Relaxed structures: Al5As4Sb

In Al5As4Sb, one Sb atom in 4 was replaced by Si, Sn or Te. All runs used one cell of 40 atoms, in which the atoms and the lattice relaxed.

Al5As4Sb (I-4), relaxed in PBE (GPAW):
{"group": "I-4", "cell": {"a": 9.216, "c": 5.832}, "sites": [["Al", "2a", 0, 0, 0], ["Al", "8g", 0.105, 0.291, 0.4841], ["As", "8g", 0.0997, 0.8038, 0.2502], ["Sb", "2d", 0, 0.5, 0.75]]}

Si substituting for Sb in Al5As4Sb (I-4), 1 in 4, relaxed in PBE (GPAW):
{"group": "I-4", "cell": {"a": 12.989, "c": 11.613}, "sites": [["Al", "8g", 0.0485, 0.8544, 0.1231], ["Al", "8g", 0.0509, 0.3422, 0.8835], ["Al", "8g", 0.0521, 0.8425, 0.6339], ["Al", "8g", 0.0532, 0.3421, 0.382], ["Al", "8g", 0.2495, 0.2496, 0.6266], ["As", "8g", 0.1006, 0.2005, 0.2478], ["As", "8g", 0.1016, 0.7013, 0.4997], ["As", "8g", 0.1017, 0.1997, 0.7525], ["As", "8g", 0.1027, 0.7039, 0.001], ["Sb", "2b", 0, 0, 0.5], ["Sb", "2c", 0, 0.5, 0.25], ["Sb", "2d", 0, 0.5, 0.75], ["Si", "2a", 0, 0, 0]]}

Sn substituting for Sb in Al5As4Sb (I-4), 1 in 4, relaxed in PBE (GPAW):
{"group": "I-4", "cell": {"a": 13.046, "c": 11.669}, "sites": [["Al", "8g", 0.0515, 0.8442, 0.1333], ["Al", "8g", 0.0517, 0.3431, 0.3835], ["Al", "8g", 0.052, 0.8429, 0.6327], ["Al", "8g", 0.0521, 0.3425, 0.8826], ["Al", "8g", 0.2491, 0.7504, 0.8755], ["As", "8g", 0.1014, 0.702, 0.0006], ["As", "8g", 0.1024, 0.2019, 0.7492], ["As", "8g", 0.1024, 0.2022, 0.2511], ["As", "8g", 0.1026, 0.7017, 0.5001], ["Sb", "2b", 0, 0, 0.5], ["Sb", "2c", 0, 0.5, 0.25], ["Sb", "2d", 0, 0.5, 0.75], ["Sn", "2a", 0, 0, 0]]}

Te substituting for Sb in Al5As4Sb (I-4), 1 in 4, spin-polarized, relaxed in PBE (GPAW):
{"group": "I-4", "cell": {"a": 13.021, "c": 11.676}, "sites": [["Al", "8g", 0.0518, 0.843, 0.6324], ["Al", "8g", 0.0522, 0.3436, 0.8835], ["Al", "8g", 0.0523, 0.3429, 0.3822], ["Al", "8g", 0.0537, 0.8372, 0.1371], ["Al", "8g", 0.2484, 0.7501, 0.375], ["As", "8g", 0.1011, 0.7017, 0.5], ["As", "8g", 0.1012, 0.2021, 0.7507], ["As", "8g", 0.1027, 0.7018, 0.9989], ["As", "8g", 0.103, 0.2012, 0.2497], ["Sb", "2b", 0, 0, 0.5], ["Sb", "2c", 0, 0.5, 0.25], ["Sb", "2d", 0, 0.5, 0.75], ["Te", "2a", 0, 0, 0]]}
